Computed properties of Li2CuClBr2 (P3m1)

This crystal was built from Ag2CuClBr2 (P3m1; itself made from AgBr by substitution) by replacing Ag by Li.

Method
PBE: plane-wave DFT (VASP), gave the structure
PET-OMat-S: machine-learned potential, relaxed for itself

Computing times, on virtual CPUs of a shared server
Method | k-points | One run
PBE (VASP) | 8×8×3 | 45 s on 1 CPU
PET-OMat-S | n/a | under 1 s on 1 CPU
One run is the wall time to compute the 6-atom cell from scratch, at fixed geometry with those k-points, plus any analysis of its bands, orbitals and charges, which differs between methods.

A machine-learned potential finds that this structure, once disturbed, distorts and gains at least 99 meV per atom. The formation energy's elemental references include the Br2 molecule.

Structure
The crystal is trigonal (P3m1). Its primitive cell in extended XYZ format, in Å:
6
Lattice="3.8666 0 0 -1.9333 3.3486 0 0 0 9.2629" pbc="T T T"
Cl 0 0 4.76
Cu 0 2.232 2.989
Br 0 2.232 7.814
Br 1.933 1.116 1.799
Li 0 0 9.148
Li 1.933 1.116 5.91

Cu has 3 Br at 2.53 and 3 Cl at 2.85 Å.

Stability
At 0 K, PET-OMat-S finds it unstable, with imaginary vibration at the zone centre (down to 53i cm⁻¹).

Properties
Band gap (eV): PBE gives 1.80
Formation energy (eV/atom): PBE gives −1.164, PET-OMat-S gives −1.228
Volume per atom (Å³): PBE gives 19.99, PET-OMat-S gives 19.49
Harmonic-mean electron mass (m_e): PBE gives 0.336

In PBE the gap is direct; the valence edge is mainly Cu d; the conduction edge is mainly Cu s and Br s.